Relaxed structures from a DFT study of a vacancy on O's site in Ga2O3 (C2/m); fourfold O site, neutral

They can include metastable forms, forms that only their symmetry keeps from distorting, and reference structures, such as a clean host or a free molecule. Many lattices were held, and may come from another functional.

A supercell with the defect (36 Ga and 53 O atoms), relaxed in r2SCAN:
89
Lattice="0 9.1397 0 7.5287 4.5699 -5.651 -10.8849 0 -5.6579" pbc="T T T"
O -3.618 6.049 -9.93
O -3.651 9.139 -9.932
O -3.616 12.231 -9.931
Ga -2.374 4.57 -9.818
Ga -2.678 7.595 -9.641
Ga -2.677 10.684 -9.641
O -5.942 4.571 -9.102
O 0.223 6.113 -9.082
O -5.921 7.614 -9.094
O 0.211 9.141 -9.088
O -5.917 10.669 -9.094
O 0.22 12.168 -9.082
O -2.21 4.566 -7.893
O -2.194 7.622 -7.864
O -2.194 10.652 -7.864
Ga -5.439 4.569 -7.337
Ga 0.694 6.096 -7.302
Ga -5.469 7.621 -7.31
Ga 0.689 9.14 -7.31
Ga -5.47 10.657 -7.31
Ga 0.693 12.184 -7.302
O -4.476 3.034 -7.009
O 1.69 4.57 -7.028
O -4.476 6.103 -7.009
O 1.689 7.62 -7.014
O -4.473 9.139 -7.013
O 1.689 10.661 -7.014
Ga -8.685 1.591 -6.748
Ga -2.545 3.059 -6.743
Ga -8.677 4.569 -6.703
Ga 3.612 4.569 -6.705
Ga -2.545 6.075 -6.744
Ga -8.684 7.547 -6.749
Ga 3.604 7.612 -6.694
Ga -2.55 9.137 -6.698
Ga 3.604 10.667 -6.695
O -6.849 1.484 -6.005
O -0.654 3.042 -6.008
O -6.788 4.569 -6.014
O 5.498 4.57 -6.015
O -0.654 6.096 -6.008
O -6.846 7.649 -6.004
O 5.493 7.618 -6.003
O -0.649 9.139 -6.003
O 5.494 10.661 -6.004
O -8.85 3.051 -5.307
O -2.715 4.569 -5.302
O -8.851 6.089 -5.308
O 3.447 6.092 -5.303
O -2.714 7.62 -5.298
O 3.431 9.14 -5.275
O -2.715 10.657 -5.298
O 3.447 12.188 -5.303
Ga -6.962 3.057 -4.596
Ga -0.83 4.57 -4.614
Ga -6.961 6.083 -4.598
Ga 5.365 6.081 -4.593
Ga -0.826 7.615 -4.608
Ga -6.999 9.14 -4.569
Ga 5.324 9.14 -4.597
Ga -0.827 10.664 -4.608
Ga 5.366 12.201 -4.594
O -5.054 3.046 -4.274
O 1.09 4.569 -4.287
O -5.054 6.092 -4.273
O 1.097 7.613 -4.256
O -5.073 9.139 -4.275
O 1.097 10.665 -4.255
Ga -4.057 1.518 -3.994
Ga 2.101 3.053 -4.014
Ga -4.047 4.569 -3.989
Ga 2.1 6.084 -4.014
Ga -4.056 7.62 -3.995
Ga 2.087 9.139 -3.97
O -1.176 3.048 -3.445
O -1.175 6.092 -3.446
O -1.159 9.14 -3.439
O -3.577 1.523 -2.217
O 2.576 3.067 -2.232
O -3.58 4.569 -2.205
O 2.577 6.07 -2.232
O -3.576 7.615 -2.217
O 2.513 9.14 -2.149
Ga -0.711 3.053 -1.669
Ga -0.711 6.087 -1.67
Ga -0.691 9.14 -1.662
O 0.301 1.532 -1.371
O 0.3 4.57 -1.387
O 0.301 7.608 -1.372

A supercell with the defect (64 Ga and 95 O atoms), relaxed in r2SCAN:
159
Lattice="0 -12.1863 0 10.8849 0 5.6579 -2.7817 -6.0931 11.3065" pbc="T T T"
O -0.255 -10.714 1.371
O -0.288 -7.62 1.375
O -0.288 -4.567 1.375
O -0.256 -1.473 1.371
Ga 0.991 -12.187 1.481
Ga 0.682 -9.168 1.661
Ga 0.702 -6.093 1.674
Ga 0.681 -3.019 1.661
O 3.583 -10.641 2.224
O 3.572 -7.608 2.217
O 3.573 -4.578 2.217
O 3.584 -1.545 2.224
O 1.179 -12.186 3.403
O 1.178 -9.131 3.434
O 1.177 -3.055 3.435
O 1.166 -6.093 3.454
Ga 4.056 -10.659 4.005
Ga 4.045 -7.614 3.996
Ga 4.046 -4.571 3.996
Ga 4.056 -1.527 4.005
O 5.049 -12.186 4.278
O 5.048 -9.133 4.286
O 5.044 -6.093 4.285
O 5.048 -3.053 4.285
Ga 0.829 -13.689 4.552
Ga 6.964 -12.186 4.618
Ga 0.829 -10.683 4.552
Ga 6.961 -9.144 4.62
Ga 0.814 -7.622 4.606
Ga 6.957 -6.092 4.615
Ga 0.814 -4.564 4.606
Ga 6.961 -3.041 4.62
O 2.711 -13.712 5.298
O 8.855 -12.186 5.293
O 2.711 -10.66 5.298
O 8.853 -9.14 5.302
O 2.707 -7.613 5.305
O 8.847 -6.093 5.301
O 2.707 -4.573 5.305
O 8.853 -3.046 5.302
O 0.656 -12.186 5.997
O 6.801 -10.661 6.015
O 0.654 -9.14 5.997
O 6.79 -7.616 6.022
O 0.643 -6.093 6.027
O 6.79 -4.57 6.022
O 0.654 -3.046 5.997
O 6.801 -1.525 6.015
Ga 2.54 -12.187 6.693
Ga 8.724 -10.679 6.714
Ga 2.535 -9.143 6.701
Ga 8.684 -7.619 6.709
Ga 2.534 -6.094 6.705
Ga 8.684 -4.568 6.709
Ga 2.535 -3.045 6.701
Ga 8.724 -1.507 6.714
O -1.692 -13.703 7.027
O 4.458 -12.186 7.031
O -1.691 -10.67 7.027
O 4.45 -9.14 7.039
O 4.446 -6.093 7.044
O 4.45 -3.046 7.038
O -1.683 -7.618 7.053
O -1.683 -4.568 7.053
Ga -0.688 -15.221 7.288
Ga 5.459 -13.71 7.319
Ga -0.68 -12.187 7.304
Ga 5.459 -10.663 7.319
Ga -0.687 -9.152 7.289
Ga 5.447 -7.617 7.327
Ga -0.69 -6.093 7.338
Ga 5.447 -4.57 7.327
O 2.185 -13.708 7.861
O 8.297 -12.187 7.866
O 2.185 -10.666 7.861
O 8.342 -9.147 7.864
O 2.165 -7.615 7.872
O 8.328 -6.093 7.87
O 2.165 -4.572 7.872
O 8.341 -3.04 7.863
O -0.204 -15.2 9.07
O 5.904 -13.717 9.104
O -0.213 -12.187 9.088
O 5.904 -10.655 9.104
O -0.203 -9.174 9.07
O 5.908 -7.613 9.108
O 5.908 -4.573 9.108
O -0.273 -6.094 9.16
Ga 2.653 -13.709 9.638
Ga 8.811 -12.186 9.629
Ga 2.653 -10.664 9.638
Ga 8.791 -9.141 9.645
Ga 8.79 -6.093 9.65
Ga 8.791 -3.045 9.645
Ga 2.633 -7.61 9.651
Ga 2.633 -4.576 9.65
O 3.631 -15.243 9.944
O 9.79 -13.714 9.942
O 3.648 -12.186 9.936
O 9.79 -10.659 9.942
O 3.631 -9.13 9.944
O 9.784 -7.617 9.946
O 3.632 -6.093 9.948
O 9.784 -4.569 9.946
Ga -0.577 -16.679 10.209
Ga -0.577 -7.696 10.209
Ga 5.551 -15.236 10.267
Ga -0.577 -13.69 10.257
Ga 5.565 -12.186 10.256
Ga -0.577 -10.683 10.257
Ga 5.551 -9.136 10.268
Ga 5.553 -6.093 10.271
O 7.455 -12.186 10.941
O 1.258 -16.788 10.956
O 7.45 -15.239 10.955
O 1.315 -13.711 10.953
O 1.315 -10.662 10.953
O 7.45 -9.133 10.955
O 1.258 -7.585 10.956
O 7.451 -6.093 10.961
O -0.745 -15.225 11.651
O 5.391 -13.713 11.665
O -0.741 -12.186 11.663
O 5.391 -10.659 11.665
O -0.745 -9.148 11.652
O 5.385 -7.611 11.675
O 5.385 -4.575 11.675
Ga 7.284 -13.707 12.347
Ga 7.285 -10.666 12.347
Ga 1.139 -15.218 12.367
Ga 1.155 -12.186 12.359
Ga 1.14 -9.155 12.367
Ga 7.283 -7.616 12.361
Ga 1.097 -6.093 12.392
Ga 7.283 -4.571 12.361
O 3.053 -15.231 12.682
O 3.064 -12.186 12.693
O 3.053 -9.141 12.682
O 3.027 -6.093 12.685
Ga 4.038 -16.761 12.98
Ga 4.06 -13.712 12.982
Ga 4.06 -10.66 12.982
Ga 4.038 -7.61 12.98
O 6.931 -15.231 13.516
O 6.922 -12.187 13.511
O 6.931 -9.142 13.516
O 6.945 -6.093 13.528
O 4.524 -16.757 14.753
O 4.531 -13.711 14.76
O 4.531 -10.66 14.76
O 4.524 -7.615 14.753
Ga 7.394 -15.224 15.293
Ga 7.394 -12.187 15.289
Ga 7.394 -9.149 15.293
Ga 7.417 -6.093 15.305
O 8.407 -16.746 15.589
O 8.399 -13.706 15.578
O 8.399 -10.667 15.578
O 8.407 -7.627 15.589

A supercell with the defect (36 Ga and 53 O atoms), relaxed in HSE06:
89
Lattice="0 9.1259 0 7.529 4.563 -5.6313 -10.8985 0 -5.6559" pbc="T T T"
O -3.631 6.045 -9.919
O -3.66 9.126 -9.92
O -3.628 12.208 -9.921
Ga -2.399 4.564 -9.799
Ga -2.694 7.585 -9.628
Ga -2.693 10.667 -9.628
O -5.934 4.564 -9.084
O 0.233 6.101 -9.06
O -5.913 7.603 -9.077
O 0.224 9.127 -9.064
O -5.91 10.652 -9.077
O 0.231 12.153 -9.061
O -2.235 4.56 -7.879
O -2.222 7.611 -7.853
O -2.222 10.638 -7.854
Ga -5.441 4.562 -7.322
Ga 0.696 6.087 -7.283
Ga -5.47 7.61 -7.298
Ga 0.693 9.127 -7.289
Ga -5.47 10.641 -7.298
Ga 0.695 12.167 -7.284
O -4.487 3.03 -6.996
O 1.683 4.564 -7.01
O -4.487 6.094 -6.997
O 1.682 7.608 -6.995
O -4.484 9.126 -7
O 1.682 10.646 -6.996
Ga -8.697 1.587 -6.744
Ga -2.553 3.056 -6.734
Ga -8.688 4.562 -6.701
Ga 3.608 4.563 -6.69
Ga -2.553 6.067 -6.735
Ga -8.695 7.537 -6.747
Ga 3.601 7.601 -6.68
Ga -2.557 9.125 -6.689
Ga 3.601 10.651 -6.68
O -6.859 1.482 -6.008
O -0.66 3.039 -6.005
O -6.799 4.562 -6.016
O 5.496 4.563 -6.007
O -0.66 6.087 -6.005
O -6.855 7.638 -6.008
O 5.491 7.608 -5.996
O -0.655 9.126 -6
O 5.491 10.645 -5.997
O -8.858 3.046 -5.296
O -2.719 4.563 -5.283
O -8.858 6.08 -5.298
O 3.446 6.083 -5.281
O -2.717 7.61 -5.28
O 3.432 9.126 -5.253
O -2.717 10.641 -5.28
O 3.447 12.169 -5.281
Ga -6.97 3.053 -4.59
Ga -0.833 4.563 -4.602
Ga -6.969 6.075 -4.591
Ga 5.367 6.071 -4.576
Ga -0.829 7.604 -4.596
Ga -6.996 9.127 -4.565
Ga 5.326 9.127 -4.58
Ga -0.829 10.648 -4.596
Ga 5.368 12.183 -4.577
O -5.058 3.041 -4.275
O 1.092 4.562 -4.282
O -5.058 6.084 -4.274
O 1.099 7.602 -4.252
O -5.072 9.126 -4.274
O 1.099 10.649 -4.252
Ga -4.067 1.518 -3.994
Ga 2.092 3.049 -4.008
Ga -4.062 4.563 -3.99
Ga 2.092 6.076 -4.009
Ga -4.067 7.608 -3.994
Ga 2.079 9.126 -3.966
O -1.158 3.043 -3.435
O -1.158 6.083 -3.436
O -1.141 9.126 -3.428
O -3.599 1.522 -2.22
O 2.558 3.061 -2.229
O -3.604 4.563 -2.209
O 2.559 6.063 -2.23
O -3.599 7.604 -2.22
O 2.498 9.126 -2.149
Ga -0.703 3.049 -1.663
Ga -0.702 6.078 -1.663
Ga -0.682 9.126 -1.654
O 0.3 1.53 -1.365
O 0.299 4.563 -1.38
O 0.302 7.596 -1.367

A supercell with the defect (36 Ga and 53 O atoms), relaxed in PBEsol:
89
Lattice="0 9.148 0 7.5225 4.574 -5.6366 -10.8866 0 -5.6577" pbc="T T T"
O -3.623 6.054 -9.919
O -3.655 9.148 -9.921
O -3.62 12.243 -9.92
Ga -2.381 4.575 -9.808
Ga -2.688 7.601 -9.63
Ga -2.686 10.694 -9.63
O -5.954 4.576 -9.093
O 0.204 6.116 -9.069
O -5.932 7.622 -9.086
O 0.198 9.15 -9.074
O -5.927 10.68 -9.086
O 0.201 12.183 -9.071
O -2.212 4.57 -7.885
O -2.192 7.629 -7.856
O -2.192 10.663 -7.856
Ga -5.439 4.573 -7.332
Ga 0.692 6.102 -7.293
Ga -5.468 7.629 -7.307
Ga 0.689 9.149 -7.3
Ga -5.469 10.667 -7.306
Ga 0.691 12.197 -7.294
O -4.481 3.037 -7.002
O 1.685 4.575 -7.021
O -4.481 6.109 -7.002
O 1.683 7.627 -7.005
O -4.477 9.148 -7.007
O 1.683 10.672 -7.006
Ga -8.687 1.59 -6.747
Ga -2.548 3.062 -6.74
Ga -8.677 4.573 -6.705
Ga 3.608 4.573 -6.696
Ga -2.548 6.081 -6.741
Ga -8.684 7.555 -6.75
Ga 3.6 7.619 -6.686
Ga -2.551 9.146 -6.695
Ga 3.6 10.676 -6.687
O -6.849 1.483 -5.999
O -0.656 3.046 -6
O -6.789 4.573 -6.01
O 5.495 4.574 -6.002
O -0.656 6.101 -6
O 5.49 7.625 -5.991
O -6.845 7.658 -5.999
O -0.65 9.148 -5.995
O 5.49 10.671 -5.992
O -8.852 3.053 -5.307
O -2.719 4.574 -5.297
O -8.852 6.096 -5.308
O 3.443 6.098 -5.295
O -2.716 7.627 -5.295
O 3.427 9.149 -5.268
O -2.716 10.669 -5.295
O 3.443 12.199 -5.294
Ga -6.964 3.06 -4.592
Ga -0.832 4.575 -4.605
Ga -6.963 6.089 -4.594
Ga 5.362 6.087 -4.58
Ga -0.828 7.622 -4.6
Ga -6.987 9.149 -4.566
Ga 5.321 9.149 -4.584
Ga -0.829 10.674 -4.599
Ga 5.363 12.213 -4.581
O -5.055 3.048 -4.27
O 1.09 4.573 -4.278
O -5.055 6.099 -4.268
O -5.068 9.147 -4.269
O 1.096 7.62 -4.248
O 1.095 10.675 -4.247
Ga -4.057 1.521 -3.991
Ga 2.096 3.056 -4.006
Ga -4.053 4.573 -3.987
Ga 2.096 6.091 -4.007
Ga -4.057 7.626 -3.992
Ga 2.082 9.148 -3.964
O -1.184 3.051 -3.441
O -1.183 6.099 -3.441
O -1.166 9.149 -3.435
O -3.567 1.525 -2.218
O 2.584 3.067 -2.227
O -3.573 4.573 -2.207
O 2.585 6.078 -2.228
O -3.567 7.622 -2.218
O 2.522 9.149 -2.147
Ga -0.707 3.057 -1.669
Ga -0.706 6.093 -1.669
Ga -0.686 9.148 -1.661
O 0.3 1.533 -1.37
O 0.301 4.575 -1.387
O 0.302 7.616 -1.371
